Computed properties of B4Al4N5P3 (Pm)

This crystal was modelled from Ga4Al4N5P3 (Pm; itself made from AlN by substitution) by replacing Ga by B.

Method
Structure relaxed by PBE in the program VASP. Relaxed separately: the machine-learned potential PET-OMat-S.

Computing times, on virtual CPUs of a shared server
Method | k-points | One run
PBE (VASP) | 7×10×3 | 3.3 min on 2 CPUs
PET-OMat-S | n/a | under 1 s on 1 CPU
One run is the wall time to compute the 16-atom cell from scratch, at fixed geometry with those k-points, plus any analysis of its bands, orbitals and charges, which differs between methods.

The cell's proportions changed by 30% as it relaxed. The density of states is a broadened average over interpolated bands, and can be 20% or more from the value at the Fermi level itself. The formation energy's elemental references include orthorhombic P.

Structure
Monoclinic, Pm (No. 6), with a = 4.102 Å, b = 2.736 Å, c = 14.404 Å, β = 90.9°
N 1a (0.747, 0, 0.8448), 1a (0.731, 0, 0.5798), 1b (0.234, 1/2, 0.4975), 1a (0.730, 0, 0.4127), 1b (0.309, 1/2, 0.3142)
Al 1a (0.880, 0, 0.9744), 1a (0.853, 0, 0.7132), 1a (0.011, 0, 0.3114), 1b (0.388, 1/2, 0.1792)
P 1b (0.363, 1/2, 0.9797), 1b (0.327, 1/2, 0.7138), 1a (0.870, 0, 0.1502)
B 1b (0.553, 1/2, 0.8469), 1b (0.511, 1/2, 0.5767), 1a (0.990, 0, 0.4989), 1b (0.503, 1/2, 0.4066)

Properties
Formation energy (eV/atom): PBE gives −0.481, PET-OMat-S gives −0.511
Volume per atom (Å³): PBE gives 10.11, PET-OMat-S gives 10.08
Bulk modulus (GPa): PET-OMat-S gives 160
Density of states within 0.4 eV of E_F (states/eV per atom): PBE gives 0.14

It has no band gap in PBE.

Stability
At 0 K, PET-OMat-S finds no imaginary vibration in a supercell of 64 atoms.